Relaxed structures: FeNiB

A uniaxial stress strained FeNiB along [010]. Positive strain is tensile. Indices refer to the conventional cell of the ordered crystal (Ima2). On the tetragonal axes of the simpler crystal in which Fe and Ni aren't told apart, [010] is of the type <100>. The atoms and the rest of the lattice relaxed, so that the only stress is the imposed one.

FeNiB (Ima2), -2.4% uniaxial strain along [010], spin-polarized, relaxed in PBEsol (VASP):
{"group": "Ima2", "cell": {"a": 4.213, "b": 4.868, "c": 5.001}, "sites": [["B", "4a", 0, 0, 0.2498], ["Fe", "4b", 0.25, 0.1678, 0.9183], ["Ni", "4b", 0.25, 0.6639, 0.0819]]}

FeNiB (Ima2), -1.2% uniaxial strain along [010], spin-polarized, relaxed in PBEsol (VASP):
{"group": "Ima2", "cell": {"a": 4.2, "b": 4.927, "c": 4.979}, "sites": [["B", "4a", 0, 0, 0.2499], ["Fe", "4b", 0.25, 0.1682, 0.9176], ["Ni", "4b", 0.25, 0.6639, 0.0825]]}

FeNiB (Ima2), +1.2% uniaxial strain along [010], spin-polarized, relaxed in PBEsol (VASP):
{"group": "Ima2", "cell": {"a": 4.172, "b": 5.047, "c": 4.939}, "sites": [["B", "4a", 0, 0, 0.25], ["Fe", "4b", 0.25, 0.1686, 0.9164], ["Ni", "4b", 0.25, 0.6637, 0.0835]]}

FeNiB (Ima2), +2.4% uniaxial strain along [010], spin-polarized, relaxed in PBEsol (VASP):
{"group": "Ima2", "cell": {"a": 4.157, "b": 5.107, "c": 4.922}, "sites": [["B", "4a", 0, 0, 0.2501], ["Fe", "4b", 0.25, 0.1685, 0.916], ["Ni", "4b", 0.25, 0.6634, 0.0839]]}

FeNiB (Ima2), +2.4% uniaxial strain along [010], other dimensions held, spin-polarized, relaxed in PBEsol (VASP):
{"group": "Ima2", "cell": {"a": 4.186, "b": 5.107, "c": 4.958}, "sites": [["B", "4a", 0, 0, 0.2502], ["Fe", "4b", 0.25, 0.1685, 0.9168], ["Ni", "4b", 0.25, 0.6634, 0.083]]}
